Relaxed structures: SiGe

Biaxial strain was applied to SiGe in the (001) plane. Positive strain is tensile. The atoms and the rest of the lattice relaxed, so that the only stress is the imposed one.

SiGe (Pmma), -1% biaxial strain in the (001) plane, relaxed in PBE (VASP):
{"group": "Pmma", "cell": {"a": 3.917, "b": 3.923, "c": 5.637}, "sites": [["Ge", "2e", 0.25, 0, 0.1314], ["Si", "2f", 0.25, 0.5, 0.3809]]}

SiGe (Pmma), -0.5% biaxial strain in the (001) plane, relaxed in PBE (VASP):
{"group": "Pmma", "cell": {"a": 3.937, "b": 3.942, "c": 5.617}, "sites": [["Ge", "2e", 0.25, 0, 0.1314], ["Si", "2f", 0.25, 0.5, 0.3809]]}

SiGe (Pmma), +0.5% biaxial strain in the (001) plane, relaxed in PBE (VASP):
{"group": "Pmma", "cell": {"a": 3.976, "b": 3.982, "c": 5.578}, "sites": [["Ge", "2e", 0.25, 0, 0.1315], ["Si", "2f", 0.25, 0.5, 0.381]]}

SiGe (Pmma), +1% biaxial strain in the (001) plane, relaxed in PBE (VASP):
{"group": "Pmma", "cell": {"a": 3.996, "b": 4.002, "c": 5.558}, "sites": [["Ge", "2e", 0.25, 0, 0.1315], ["Si", "2f", 0.25, 0.5, 0.381]]}

SiGe (Pmma), +1% biaxial strain in the (001) plane, other dimensions held, relaxed in PBE (VASP):
{"group": "Pmma", "cell": {"a": 3.996, "b": 4.002, "c": 5.597}, "sites": [["Ge", "2e", 0.25, 0, 0.1315], ["Si", "2f", 0.25, 0.5, 0.381]]}
